Hexagonal TiSiO4 from first principles

TiSiO4 was built from GeSiO4 (P-6m2; itself made from SiO2 by substitution) by replacing Ge by Ti.

Method
We optimised the atoms and lattice with plane-wave LDA, keeping the symmetry. We then ran the hybrid HSE06 on the result. For comparison we relaxed it with the machine-learned potential SevenNet-0+D3(BJ) and r2SCAN+D3(BJ).

Computing times, on virtual CPUs of a shared Intel Xeon (Granite Rapids) server
Method | k-points | One run
LDA | 5×5×3 | 31 s on 1 CPU
r2SCAN+D3(BJ) | 5×5×3 | 29 s on 1 CPU
HSE06 | 3×3×2 | 72 s on 1 CPU
SevenNet-0+D3(BJ) | n/a | under 1 s on 1 CPU
One run is the wall time to compute the 12-atom cell from scratch, at fixed geometry with those k-points, plus any analysis of its bands, orbitals and charges, which differs between methods.

Structure
The crystal is hexagonal (P-6m2). Its primitive cell in extended XYZ format, in Å:
12
Lattice="5.5525 0 0 -2.7762 4.8086 0 0 0 9.0149" pbc="T T T"
O -1.316 2.446 6.877
O 0 4.726 2.138
O 1.316 2.446 2.138
O 1.316 2.446 6.877
O 2.776 1.603 4.507
O 0 3.206 0
O -1.316 2.446 2.138
O 0 4.726 6.877
Si 0 3.206 1.6
Si 0 3.206 7.415
Ti 2.776 1.603 6.295
Ti 2.776 1.603 2.72

Ti has 4 O at 1.78 to 1.79 Å; Si has 4 O at 1.60 to 1.61 Å.

Properties
Property | Method and value
Band gap (eV) | LDA gives 4.00, HSE06 gives 5.80, r2SCAN+D3(BJ) gives 4.40
Formation energy (eV/atom) | LDA gives −3.149, SevenNet-0+D3(BJ) gives −2.895, r2SCAN+D3(BJ) gives −3.070
Volume per atom (Å³) | LDA gives 20.06, SevenNet-0+D3(BJ) gives 20.78, r2SCAN+D3(BJ) gives 20.36
Highest TO phonon at Γ (cm⁻¹) | LDA gives 1205, SevenNet-0+D3(BJ) gives 1192

In LDA the gap is nearly direct; the valence edge is mainly O p; the conduction edge is mainly Ti d.

Stability
At 0 K, LDA finds a vibration that is very soft or unstable.